Relaxed structures: Sr2PdAl

One point defect at a time was put into Sr2PdAl: Pd vacancy; Al-on-Pd antisite. The perfect cell has 28 atoms. Its lattice was held, and the atoms relaxed.

A neutral Pd vacancy in Sr2PdAl (R3m), 28-atom cell, relaxed in r2SCAN:
{"group": "R3", "cell": {"a": 11.602, "c": 24.906}, "sites": [["Al", "3a", 0, 0, 0.5315], ["Al", "9b", 0.0508, 0.8122, 0.1974], ["Al", "9b", 0.1328, 0.4148, 0.5313], ["Pd", "9b", 0.0444, 0.8081, 0.5324], ["Pd", "9b", 0.1461, 0.4292, 0.864], ["Sr", "3a", 0, 0, 0.1095], ["Sr", "3a", 0, 0, 0.2846], ["Sr", "9b", 0.0485, 0.8088, 0.7786], ["Sr", "9b", 0.0486, 0.8084, 0.9506], ["Sr", "9b", 0.1456, 0.4293, 0.2874], ["Sr", "9b", 0.1463, 0.4306, 0.1089]]}

A neutral Pd vacancy in Sr2PdAl (R3m), 28-atom cell, relaxed in PBEsol:
{"group": "R3", "cell": {"a": 11.541, "c": 24.103}, "sites": [["Al", "3a", 0, 0, 0.3887], ["Al", "9b", 0.0508, 0.8126, 0.0546], ["Al", "9b", 0.1388, 0.4221, 0.3884], ["Pd", "9b", 0.0455, 0.8078, 0.3895], ["Pd", "9b", 0.1449, 0.4274, 0.7212], ["Sr", "3a", 0, 0, 0.1425], ["Sr", "3a", 0, 0, 0.9664], ["Sr", "9b", 0.0487, 0.8075, 0.6343], ["Sr", "9b", 0.049, 0.8074, 0.8091], ["Sr", "9b", 0.1435, 0.429, 0.144], ["Sr", "9b", 0.1441, 0.4305, 0.9665]]}

A neutral Al-on-Pd antisite in Sr2PdAl (R3m), 28-atom cell, relaxed in r2SCAN:
{"group": "R3", "cell": {"a": 11.602, "c": 24.906}, "sites": [["Al", "3a", 0, 0, 0.5312], ["Al", "3a", 0, 0, 0.8648], ["Al", "9b", 0.0496, 0.81, 0.1977], ["Al", "9b", 0.1367, 0.4218, 0.5313], ["Pd", "9b", 0.0449, 0.8093, 0.5316], ["Pd", "9b", 0.1473, 0.4313, 0.8646], ["Sr", "3a", 0, 0, 0.1114], ["Sr", "3a", 0, 0, 0.2843], ["Sr", "9b", 0.0474, 0.806, 0.7768], ["Sr", "9b", 0.048, 0.8061, 0.9524], ["Sr", "9b", 0.1434, 0.429, 0.2849], ["Sr", "9b", 0.1435, 0.4297, 0.1108]]}

A neutral Al-on-Pd antisite in Sr2PdAl (R3m), 28-atom cell, relaxed in PBEsol:
{"group": "R3", "cell": {"a": 11.541, "c": 24.103}, "sites": [["Al", "3a", 0, 0, 0.3885], ["Al", "3a", 0, 0, 0.722], ["Al", "9b", 0.0499, 0.8113, 0.0547], ["Al", "9b", 0.1369, 0.4209, 0.3884], ["Pd", "9b", 0.044, 0.8085, 0.3889], ["Pd", "9b", 0.1466, 0.4305, 0.7218], ["Sr", "3a", 0, 0, 0.1418], ["Sr", "3a", 0, 0, 0.9676], ["Sr", "9b", 0.0482, 0.8057, 0.6339], ["Sr", "9b", 0.0488, 0.8057, 0.8096], ["Sr", "9b", 0.1437, 0.4292, 0.1426], ["Sr", "9b", 0.1439, 0.4301, 0.9676]]}
